Crystal record: Ag3Co3Se5S (Cm)

Ag3Co3Se5S was derived from CuIrS2 (P21/m) by replacing Ir by Co, then replacing Cu by Ag, then replacing 83.3% of the S by Se in an ordered pattern.

How was it computed?
We optimised the atoms and lattice with plane-wave r2SCAN in our DFT code, keeping the symmetry. For comparison we relaxed it with the hybrid HSE06 (VASP) and PBEsol (our DFT code).

Computing times, on virtual CPUs of a shared AMD EPYC server
Method | k-points | One run
r2SCAN (our DFT code) | 5×5×4 | 2.6 min on 1 CPU
PBEsol (our DFT code) | 5×5×4 | 1.8 min on 1 CPU
r2SCAN+rVV10 (our DFT code) | 5×5×4 | 1.8 min on 1 CPU
B3PW91 (VASP) | 3×3×2 | not given
HSE06 (VASP) | 3×3×2 | not given
One run is the wall time to compute the 12-atom cell from scratch, at fixed geometry with those k-points, plus any analysis of its bands, orbitals and charges, which differs between methods. Semilocal runs correct the energies, forces and stresses of HSE06 (VASP) for a coarse k-mesh, and a single run's time leaves them out.

The properties listed below are for a state with no moment on Co. The formation energy's elemental references include the S8 molecule. The HSE06 k-mesh is coarse, which can put its gap about 0.1 eV off.

Where are the atoms?
{"space_group": "Cm (No. 8)", "abc_angstrom": [6.06, 10.494, 7.655], "angles": [90, 105.37, 90], "sites": [["Se", "4b", 0.2778, 0.3318, 0.3392], ["Se", "2a", 0.2804, 0, 0.331], ["Se", "4b", 0.0559, 0.3332, 0.6676], ["S", "2a", 0.0527, 0, 0.6548], ["Ag", "4b", 0.1639, 0.3316, 0.003], ["Ag", "2a", 0.1679, 0, 0.9851], ["Co", "4b", 0.1648, 0.1632, 0.5029], ["Co", "2a", 0.6741, 0, 0.5035]]}

Co has 1 S at 2.27 to 2.28 and 5 Se at 2.35 to 2.40 Å.

What does the calculation predict?
Band gap (eV): r2SCAN gives 0.14, HSE06 gives 0.68, PBEsol gives 0.00
Formation energy (eV/atom): r2SCAN gives −0.277, HSE06 gives −0.352, PBEsol gives −0.223
Volume per atom (Å³): r2SCAN gives 19.56, HSE06 gives 19.63, PBEsol gives 18.81

The hybrid B3PW91 in the program VASP disagrees on the band gap, giving 0.94 eV.

What is known of its stability?
At 0 K, r2SCAN finds a vibration that is very soft or unstable.